Computed properties of MnCu4Al5 (P4/mmm)

MnCu4Al5 was modelled from MnCu4Zn5 (P4/mmm) by replacing Zn by Al.

Method
We optimised the atoms and lattice with plane-wave PBEsol in VASP, keeping the symmetry. We then ran rSCAN (VASP) on the result.

Computing times, on virtual CPUs of a shared Intel Xeon server
Method | k-points | One run
PBEsol (VASP) | 11×11×2 | not given
rSCAN (VASP) | 11×11×2 | not given
MS-PBEl (VASP) | 11×11×2 | not given
PBEsol+DMFT (w2dynamics) | 12×12×2 | 6.3 min on 8 CPUs
One run is the wall time to compute the 10-atom cell from scratch, at fixed geometry with those k-points, plus any analysis of its bands, orbitals and charges, which differs between methods. DMFT's k-points and times are for primitive cells, which can have fewer atoms, and one run covers its bands and all the iterations of its loop.

The cell's proportions changed by 28% as it relaxed. In a related crystal, the magnetocrystalline anisotropy (positive for an easy axis) still moved with levels on about a quarter more k-points along each axis than its usual fine mesh. The formation energy's elemental references include antiferromagnetic fcc Mn. The anisotropy is the energy with the spins across an axis, as a mean over such directions, less that with them along it. Here that axis is the crystal's main axis of symmetry. It is the spin-orbit part alone, with no dipolar or shape energy, for a perfectly ordered crystal at 0 K, from the magnetic force theorem on a finer k-mesh than the one listed (in the first method, 22×22×5). In tests on 17 metals, PBEsol gave the measured sign for 16, but came within a factor of two for only 10. Bulk MnCu4Al5 was computed with parallel spins. At its relaxed geometry under PBEsol, one antiparallel start ends about 85 meV per magnetic atom higher, and no other order was tried.

Structure
The crystal is tetragonal (P4/mmm). Its primitive cell in fractional coordinates:
a, b, c = 2.967, 2.967, 14.478 Å; α, β, γ = 90°, 90°, 90°
Mn 0 0 0
Cu 0 0 0.1973
Cu 0 0 0.8027
Cu 0 0 0.4008
Cu 0 0 0.5992
Al 0.5 0.5 0.5
Al 0.5 0.5 0.0923
Al 0.5 0.5 0.9077
Al 0.5 0.5 0.2975
Al 0.5 0.5 0.7025

Properties
Property | PBEsol | rSCAN
Formation energy (eV/atom) | −0.206 | n/a
Spin moment per atom (μB) | 0.10 | 0.23
Volume per atom (Å³) | 12.74 | n/a
Magnetocrystalline anisotropy (positive for an easy axis), in meV/atom | 0.006 | n/a

It has no band gap in PBEsol, and the states at the Fermi level are mainly Mn d. The machine-learned potential PET-OMat-S has no result, as it relaxes the crystal to another structure. Dynamical mean-field theory (PBEsol+DMFT in w2dynamics; U = 6 eV and J = 0.76 eV on Mn d) describes the paramagnet at 600 K. Such results depend on U and J. The paramagnet is a metal whose quasiparticles are damped, so its mass enhancement is rough. It has a mass enhancement of 1.9 and unscreened d moments of up to 1.1 μB.